Relaxed structures: K3TaO8

Biaxial strain was applied to K3TaO8 in the (001) plane. Positive strain is tensile. Indices refer to the conventional cell of the ordered crystal (I-42m). The atoms and the rest of the lattice relaxed, so that the only stress is the imposed one.

K3TaO8 (I-42m), -1.6% biaxial strain in the (001) plane, relaxed in r2SCAN (VASP):
{"group": "I-42m", "cell": {"a": 6.702, "c": 7.851}, "sites": [["K", "2b", 0, 0, 0.5], ["K", "4d", 0, 0.5, 0.25], ["O", "8i", 0.1414, 0.1414, 0.8103], ["O", "8i", 0.2162, 0.2162, 0.9798], ["Ta", "2a", 0, 0, 0]]}

K3TaO8 (I-42m), -1.6% biaxial strain in the (001) plane, relaxed in PBEsol (VASP):
{"group": "I-42m", "cell": {"a": 6.687, "c": 7.887}, "sites": [["K", "2b", 0, 0, 0.5], ["K", "4d", 0, 0.5, 0.25], ["O", "8i", 0.1421, 0.1421, 0.8114], ["O", "8i", 0.2164, 0.2164, 0.9792], ["Ta", "2a", 0, 0, 0]]}

K3TaO8 (I-42m), -0.8% biaxial strain in the (001) plane, relaxed in r2SCAN (VASP):
{"group": "I-42m", "cell": {"a": 6.757, "c": 7.806}, "sites": [["K", "2b", 0, 0, 0.5], ["K", "4d", 0, 0.5, 0.25], ["O", "8i", 0.1408, 0.1408, 0.8095], ["O", "8i", 0.2148, 0.2148, 0.9801], ["Ta", "2a", 0, 0, 0]]}

K3TaO8 (I-42m), -0.8% biaxial strain in the (001) plane, relaxed in PBEsol (VASP):
{"group": "I-42m", "cell": {"a": 6.742, "c": 7.835}, "sites": [["K", "2b", 0, 0, 0.5], ["K", "4d", 0, 0.5, 0.25], ["O", "8i", 0.1415, 0.1415, 0.8104], ["O", "8i", 0.2149, 0.2149, 0.9795], ["Ta", "2a", 0, 0, 0]]}

K3TaO8 (I-42m), +0.8% biaxial strain in the (001) plane, relaxed in r2SCAN (VASP):
{"group": "I-42m", "cell": {"a": 6.866, "c": 7.729}, "sites": [["K", "2b", 0, 0, 0.5], ["K", "4d", 0, 0.5, 0.25], ["O", "8i", 0.1395, 0.1395, 0.8081], ["O", "8i", 0.2119, 0.2119, 0.9807], ["Ta", "2a", 0, 0, 0]]}

K3TaO8 (I-42m), +0.8% biaxial strain in the (001) plane, relaxed in PBEsol (VASP):
{"group": "I-42m", "cell": {"a": 6.851, "c": 7.745}, "sites": [["K", "2b", 0, 0, 0.5], ["K", "4d", 0, 0.5, 0.25], ["O", "8i", 0.1401, 0.1401, 0.8086], ["O", "8i", 0.2119, 0.2119, 0.98], ["Ta", "2a", 0, 0, 0]]}

K3TaO8 (I-42m), +1.6% biaxial strain in the (001) plane, relaxed in r2SCAN (VASP):
{"group": "I-42m", "cell": {"a": 6.92, "c": 7.696}, "sites": [["K", "2b", 0, 0, 0.5], ["K", "4d", 0, 0.5, 0.25], ["O", "8i", 0.1388, 0.1388, 0.8075], ["O", "8i", 0.2104, 0.2104, 0.9809], ["Ta", "2a", 0, 0, 0]]}

K3TaO8 (I-42m), +1.6% biaxial strain in the (001) plane, relaxed in PBEsol (VASP):
{"group": "I-42m", "cell": {"a": 6.905, "c": 7.708}, "sites": [["K", "2b", 0, 0, 0.5], ["K", "4d", 0, 0.5, 0.25], ["O", "8i", 0.1394, 0.1394, 0.8079], ["O", "8i", 0.2105, 0.2105, 0.9802], ["Ta", "2a", 0, 0, 0]]}

K3TaO8 (I-42m), +1.6% biaxial strain in the (001) plane, other dimensions held, relaxed in r2SCAN (VASP):
{"group": "I-42m", "cell": {"a": 6.92, "c": 7.775}, "sites": [["K", "2b", 0, 0, 0.5], ["K", "4d", 0, 0.5, 0.25], ["O", "8i", 0.1386, 0.1386, 0.8092], ["O", "8i", 0.2104, 0.2104, 0.9809], ["Ta", "2a", 0, 0, 0]]}

K3TaO8 (I-42m), +1.6% biaxial strain in the (001) plane, other dimensions held, relaxed in PBEsol (VASP):
{"group": "I-42m", "cell": {"a": 6.905, "c": 7.787}, "sites": [["K", "2b", 0, 0, 0.5], ["K", "4d", 0, 0.5, 0.25], ["O", "8i", 0.1393, 0.1393, 0.8097], ["O", "8i", 0.2105, 0.2105, 0.9802], ["Ta", "2a", 0, 0, 0]]}
